Relaxed structures: SnSi7Ge8

One point defect at a time was put into SnSi7Ge8: Si vacancy (site 2 of 4); Si vacancy (site 4 of 4). The perfect cell has 32 atoms. Its lattice was held, and the atoms relaxed.

SnSi7Ge8 (P-42m), relaxed in r2SCAN (VASP):
{"group": "P-42m", "cell": {"a": 5.612, "c": 11.225}, "sites": [["Ge", "4n", 0.2359, 0.2359, 0.1336], ["Ge", "4n", 0.2526, 0.2526, 0.6224], ["Si", "1a", 0, 0, 0], ["Si", "1b", 0.5, 0.5, 0.5], ["Si", "1c", 0, 0, 0.5], ["Si", "4m", 0, 0.5, 0.255], ["Sn", "1d", 0.5, 0.5, 0]]}

SnSi7Ge8 (P-42m), relaxed in PBEsol (GPAW):
{"group": "P-42m", "cell": {"a": 5.621, "c": 11.241}, "sites": [["Ge", "4n", 0.2364, 0.2364, 0.1333], ["Ge", "4n", 0.2524, 0.2524, 0.6225], ["Si", "1a", 0, 0, 0], ["Si", "1b", 0.5, 0.5, 0.5], ["Si", "1c", 0, 0, 0.5], ["Si", "4m", 0, 0.5, 0.2549], ["Sn", "1d", 0.5, 0.5, 0]]}

A neutral Si vacancy (site 2 of 4) in SnSi7Ge8 (P-42m), 32-atom cell, relaxed in r2SCAN (VASP):
{"group": "I-4m2", "cell": {"a": 7.937, "c": 22.45}, "sites": [["Ge", "8i", 0, 0.2322, 0.3141], ["Ge", "8i", 0, 0.2373, 0.8188], ["Ge", "8i", 0, 0.2476, 0.5624], ["Ge", "8i", 0, 0.2748, 0.0631], ["Si", "2b", 0, 0, 0.5], ["Si", "4e", 0, 0, 0.2461], ["Si", "4f", 0, 0.5, 0.5051], ["Si", "16j", 0.2449, 0.2502, 0.3773], ["Sn", "2c", 0, 0.5, 0.25], ["Sn", "2d", 0, 0.5, 0.75]]}

A neutral Si vacancy (site 2 of 4) in SnSi7Ge8 (P-42m), 32-atom cell, relaxed in PBEsol (GPAW):
{"group": "I-4m2", "cell": {"a": 7.95, "c": 22.481}, "sites": [["Ge", "8i", 0, 0.2347, 0.8168], ["Ge", "8i", 0, 0.2399, 0.3185], ["Ge", "8i", 0, 0.2403, 0.054], ["Ge", "8i", 0, 0.2524, 0.5621], ["Si", "2b", 0, 0, 0.5], ["Si", "4e", 0, 0, 0.2516], ["Si", "4f", 0, 0.5, 0.5013], ["Si", "16j", 0.2437, 0.2478, 0.1203], ["Sn", "2c", 0, 0.5, 0.25], ["Sn", "2d", 0, 0.5, 0.75]]}

A neutral Si vacancy (site 4 of 4) in SnSi7Ge8 (P-42m), 32-atom cell, relaxed in r2SCAN (VASP):
{"group": "I-4m2", "cell": {"a": 7.937, "c": 22.45}, "sites": [["Ge", "8i", 0, 0.2317, 0.0691], ["Ge", "8i", 0, 0.2381, 0.5667], ["Ge", "8i", 0, 0.2523, 0.3119], ["Ge", "8i", 0, 0.2646, 0.8035], ["Si", "2a", 0, 0, 0], ["Si", "2b", 0, 0, 0.5], ["Si", "2c", 0, 0.5, 0.25], ["Si", "4e", 0, 0, 0.2515], ["Si", "16j", 0.2443, 0.2535, 0.8701], ["Sn", "4f", 0, 0.5, 0.0026]]}

A neutral Si vacancy (site 4 of 4) in SnSi7Ge8 (P-42m), 32-atom cell, relaxed in PBEsol (GPAW):
{"group": "I-4m2", "cell": {"a": 7.95, "c": 22.481}, "sites": [["Ge", "8i", 0, 0.23, 0.0702], ["Ge", "8i", 0, 0.2397, 0.5663], ["Ge", "8i", 0, 0.251, 0.312], ["Ge", "8i", 0, 0.2751, 0.8002], ["Si", "2a", 0, 0, 0], ["Si", "2b", 0, 0, 0.5], ["Si", "2c", 0, 0.5, 0.25], ["Si", "4e", 0, 0, 0.2506], ["Si", "16j", 0.2416, 0.2552, 0.8693], ["Sn", "4f", 0, 0.5, 0.0042]]}
